Relaxed structures: Li4Ti2SiGeO10

In Li4Ti2SiGeO10, every Ti atom was replaced by Zr or Hf. Each began in the structure of Li4Ti2SiGeO10, and the atoms and the lattice relaxed within its symmetry.

Li4Zr2SiGeO10 (P-4m2), held on the lattice of Li4Ti2SiGeO10, relaxed in PBEsol (Quantum ESPRESSO):
{"group": "P-4m2", "cell": {"a": 6.505, "c": 4.403}, "sites": [["Ge", "1a", 0, 0, 0], ["Li", "4i", 0.255, 0.255, 0.5], ["O", "2g", 0, 0.5, 0.6649], ["O", "4j", 0, 0.2055, 0.248], ["O", "4k", 0.3037, 0.5, 0.2244], ["Si", "1b", 0.5, 0.5, 0], ["Zr", "2g", 0, 0.5, 0.0958]]}
